Relaxed structures: Ca2N2S

In Ca2N2S, every Ca atom was replaced by Mg or Sr. Each began in the structure of Ca2N2S, and the atoms and the lattice relaxed within its symmetry.

Ca2N2S (C2/c), relaxed in PBEsol (Quantum ESPRESSO):
{"group": "C2/c", "cell": {"a": 13.562, "b": 3.86, "c": 6.68, "beta": 105.7}, "sites": [["Ca", "8f", 0.1261, 0.2545, 0.1533], ["N", "8f", 0.2237, 0.159, 0.5421], ["S", "4e", 0, 0.2489, 0.75]]}

Mg2N2S (C2/m), relaxed in PBEsol (Quantum ESPRESSO):
{"group": "C2/m", "cell": {"a": 6.867, "b": 3.45, "c": 5.921, "beta": 106.9}, "sites": [["Mg", "4i", 0.2412, 0.5, 0.2527], ["N", "4i", 0.0945, 0.5, 0.5529], ["S", "2a", 0, 0, 0]]}

Sr2N2S (C2/c), relaxed in PBEsol (Quantum ESPRESSO):
{"group": "C2/c", "cell": {"a": 13.995, "b": 4.08, "c": 7.082, "beta": 102.93}, "sites": [["N", "8f", 0.2279, 0.1382, 0.0305], ["S", "4e", 0, 0.2213, 0.25], ["Sr", "8f", 0.1287, 0.2879, 0.6372]]}

Sr2N2S (C2/c), held on the lattice of Ca2N2S, relaxed in r2SCAN (VASP):
{"group": "C2/c", "cell": {"a": 13.736, "b": 3.925, "c": 6.746, "beta": 105.95}, "sites": [["N", "8f", 0.2247, 0.135, 0.524], ["S", "4e", 0, 0.1979, 0.75], ["Sr", "8f", 0.1291, 0.3082, 0.1407]]}

Sr2N2S (C2/c), held on the lattice of Ca2N2S, relaxed in PBEsol (Quantum ESPRESSO):
{"group": "C2/c", "cell": {"a": 13.56, "b": 3.86, "c": 6.68, "beta": 105.7}, "sites": [["N", "8f", 0.225, 0.1313, 0.5241], ["S", "4e", 0, 0.1883, 0.75], ["Sr", "8f", 0.1293, 0.3148, 0.1387]]}
